Computed properties of TiCrC (P3m1)

This crystal was built from TiWC (P3m1; itself made from Ta2C by substitution) by replacing W by Cr.

How was it computed?
We optimised the atoms and lattice with plane-wave PBE in GPAW, keeping the symmetry. We then ran LDA (VASP) on the result. For comparison we relaxed it with the machine-learned potential SevenNet-0.

Computing times, on virtual CPUs of a shared server
Method | k-points | One run
PBE (GPAW) | 14×14×8 | 87 s on 6 CPUs
LDA (VASP) | 14×14×8 | not given
SevenNet-0 | n/a | under 1 s on 1 CPU
One run is the wall time to compute the 3-atom cell from scratch, at fixed geometry with those k-points, plus any analysis of its bands, orbitals and charges, which differs between methods.

The density of states is a broadened average over interpolated bands, and can be 20% or more from the value at the Fermi level itself. The formation energy's elemental references include diamond-cubic C. The Fermi velocity is from interpolated bands, which at times puts it 10 to 20% too low. The spins were started parallel, and another order may lie lower.

What does the calculation predict?
Formation energy (eV/atom): PBE gives −0.385, SevenNet-0 gives −0.451
Spin moment per atom (μB): PBE gives 0.15, LDA gives 0.06
Volume per atom (Å³): PBE gives 11.29, SevenNet-0 gives 11.51
Bulk modulus (GPa): SevenNet-0 gives 126
Density of states at E_F (states/eV per atom): PBE gives 0.84, LDA gives 1.04
Mean Fermi velocity (10⁵ m/s): PBE gives 1.8, LDA gives 1.5

It has no band gap in PBE, and the states at the Fermi level are mainly Cr d and Ti d.

What is known of its stability?
At 0 K, SevenNet-0 finds no imaginary vibration in a supercell of 24 atoms.

Where are the atoms?
data_TiCrC
_symmetry_space_group_name_H-M 'P3m1'
_symmetry_Int_Tables_number 156
_cell_length_a 2.92
_cell_length_b 2.92
_cell_length_c 4.589
_cell_angle_alpha 90
_cell_angle_beta 90
_cell_angle_gamma 120
loop_
_atom_site_label
_atom_site_fract_x
_atom_site_fract_y
_atom_site_fract_z
C1 0 0 0.0161
Ti1 0.6667 0.3333 0.7406
Cr1 0.3333 0.6667 0.2434